Relaxed structures: NbTe2

In NbTe2, one Nb atom in 9 was replaced by Ti or Zr. All runs used one cell of 27 atoms, in which the atoms and the lattice relaxed.

Ti substituting for Nb in NbTe2 (P-3m1), 1 in 9, relaxed in r2SCAN+D3(BJ):
{"group": "R-3m", "cell": {"a": 11.09, "c": 20.304}, "sites": [["Nb", "6c", 0, 0, 0.332], ["Nb", "18f", 0, 0.3485, 0], ["Te", "18h", 0.1093, 0.5547, 0.5828], ["Te", "18h", 0.1097, 0.2194, 0.2399], ["Te", "18h", 0.1105, 0.2211, 0.5783], ["Ti", "3a", 0, 0, 0]]}

Ti substituting for Nb in NbTe2 (P-3m1), 1 in 9, relaxed in rVV10:
{"group": "R-3m", "cell": {"a": 11.256, "c": 20.514}, "sites": [["Nb", "6c", 0, 0, 0.3317], ["Nb", "18f", 0, 0.3519, 0], ["Te", "18h", 0.1082, 0.5541, 0.5832], ["Te", "18h", 0.1093, 0.2187, 0.2382], ["Te", "18h", 0.1106, 0.2211, 0.5779], ["Ti", "3a", 0, 0, 0]]}

Zr substituting for Nb in NbTe2 (P-3m1), 1 in 9, relaxed in r2SCAN+D3(BJ):
{"group": "R-3m", "cell": {"a": 11.144, "c": 20.408}, "sites": [["Nb", "6c", 0, 0, 0.3325], ["Nb", "18f", 0, 0.3476, 0], ["Te", "18h", 0.1018, 0.5509, 0.5804], ["Te", "18h", 0.1097, 0.2195, 0.2411], ["Te", "18h", 0.1104, 0.2208, 0.5789], ["Zr", "3a", 0, 0, 0]]}

Zr substituting for Nb in NbTe2 (P-3m1), 1 in 9, relaxed in rVV10:
{"group": "R-3m", "cell": {"a": 11.305, "c": 20.605}, "sites": [["Nb", "6c", 0, 0, 0.3322], ["Nb", "18f", 0, 0.3506, 0], ["Te", "18h", 0.1011, 0.5505, 0.5805], ["Te", "18h", 0.1095, 0.219, 0.2394], ["Te", "18h", 0.1104, 0.2209, 0.5784], ["Zr", "3a", 0, 0, 0]]}
